Relaxed structures: Ti3In

The amount of Cu in Ti3In was varied, by putting it in place of one In atom in cells of 24 and 16 atoms. In each cell the atoms and the lattice relaxed.

Cu substituting for In in Ti3In (P63/mmc), 16.7% Cu, relaxed in r2SCAN:
{"group": "R32", "cell": {"a": 10.124, "c": 14.284}, "sites": [["Cu", "3a", 0, 0, 0], ["In", "6c", 0, 0, 0.3346], ["In", "9e", 0, 0.3328, 0.5], ["Ti", "9d", 0, 0.5013, 0], ["Ti", "9e", 0, 0.8274, 0.5], ["Ti", "18f", 0.0002, 0.837, 0.8358], ["Ti", "18f", 0.0059, 0.5025, 0.6662]]}

Cu substituting for In in Ti3In (P63/mmc), 16.7% Cu, relaxed in PBEsol:
{"group": "R32", "cell": {"a": 10.014, "c": 14.171}, "sites": [["Cu", "3a", 0, 0, 0], ["In", "6c", 0, 0, 0.3351], ["In", "9e", 0, 0.3327, 0.5], ["Ti", "9d", 0, 0.5022, 0], ["Ti", "9e", 0, 0.826, 0.5], ["Ti", "18f", 0.0002, 0.8367, 0.8358], ["Ti", "18f", 0.0064, 0.5033, 0.6662]]}

Cu substituting for In in Ti3In (P63/mmc), 16.7% Cu, relaxed in r2SCAN+SOC:
{"group": "R32", "cell": {"a": 10.123, "c": 14.284}, "sites": [["Cu", "3b", 0, 0, 0.5], ["In", "6c", 0, 0, 0.1653], ["In", "9d", 0, 0.3328, 0], ["Ti", "9d", 0, 0.8274, 0], ["Ti", "9e", 0, 0.5014, 0.5], ["Ti", "18f", 0.0001, 0.837, 0.3359], ["Ti", "18f", 0.006, 0.5025, 0.1662]]}

Cu substituting for In in Ti3In (P63/mmc), 16.7% Cu, relaxed in HSE06:
{"group": "R32", "cell": {"a": 10.111, "c": 14.246}, "sites": [["Cu", "3a", 0, 0, 0], ["In", "6c", 0, 0, 0.3342], ["In", "9e", 0, 0.3332, 0.5], ["Ti", "9d", 0, 0.4992, 0], ["Ti", "9e", 0, 0.8296, 0.5], ["Ti", "18f", 0.0001, 0.8373, 0.1642], ["Ti", "18f", 0.0042, 0.5004, 0.6664]]}

Cu substituting for In in Ti3In (P63/mmc), 16.7% Cu, relaxed in HSE12s:
{"group": "R32", "cell": {"a": 10.112, "c": 14.245}, "sites": [["Cu", "3a", 0, 0, 0], ["In", "6c", 0, 0, 0.334], ["In", "9e", 0, 0.3332, 0.5], ["Ti", "9d", 0, 0.4995, 0], ["Ti", "9e", 0, 0.8297, 0.5], ["Ti", "18f", 0, 0.8368, 0.1642], ["Ti", "18f", 0.0038, 0.5004, 0.6664]]}

Cu substituting for In in Ti3In (P63/mmc), 25% Cu, relaxed in r2SCAN:
{"group": "P-6m2", "cell": {"a": 5.822, "c": 9.504}, "sites": [["Cu", "1a", 0, 0, 0], ["In", "1b", 0, 0, 0.5], ["In", "2h", "1/3", "2/3", 0.2502], ["Ti", "3j", 0.0034, 0.5017, 0], ["Ti", "3k", 0.5009, 0.0018, 0.5], ["Ti", "6n", 0.3302, 0.1651, 0.2448]]}

Cu substituting for In in Ti3In (P63/mmc), 25% Cu, relaxed in PBEsol:
{"group": "P-6m2", "cell": {"a": 5.76, "c": 9.423}, "sites": [["Cu", "1a", 0, 0, 0], ["In", "1b", 0, 0, 0.5], ["In", "2h", "1/3", "2/3", 0.2506], ["Ti", "3j", 0.0024, 0.5012, 0], ["Ti", "3k", 0.5019, 0.0039, 0.5], ["Ti", "6n", 0.3314, 0.1657, 0.2443]]}

Cu substituting for In in Ti3In (P63/mmc), 25% Cu, relaxed in r2SCAN+SOC:
{"group": "P-6m2", "cell": {"a": 5.822, "c": 9.503}, "sites": [["Cu", "1a", 0, 0, 0], ["In", "1b", 0, 0, 0.5], ["In", "2h", "1/3", "2/3", 0.2502], ["Ti", "3j", 0.0035, 0.5017, 0], ["Ti", "3k", 0.5009, 0.0019, 0.5], ["Ti", "6n", 0.3301, 0.1651, 0.2447]]}

Cu substituting for In in Ti3In (P63/mmc), 25% Cu, relaxed in HSE06:
{"group": "P-6m2", "cell": {"a": 5.816, "c": 9.486}, "sites": [["Cu", "1a", 0, 0, 0], ["In", "1b", 0, 0, 0.5], ["In", "2h", "1/3", "2/3", 0.2499], ["Ti", "3j", 0.0058, 0.5029, 0], ["Ti", "3k", 0.0016, 0.5008, 0.5], ["Ti", "6n", 0.3281, 0.1641, 0.2458]]}

Cu substituting for In in Ti3In (P63/mmc), 25% Cu, relaxed in HSE12s:
{"group": "P-6m2", "cell": {"a": 5.818, "c": 9.486}, "sites": [["Cu", "1a", 0, 0, 0], ["In", "1b", 0, 0, 0.5], ["In", "2h", "1/3", "2/3", 0.2499], ["Ti", "3j", 0.0052, 0.5026, 0], ["Ti", "3k", 0.0011, 0.5005, 0.5], ["Ti", "6n", 0.3291, 0.1646, 0.2459]]}
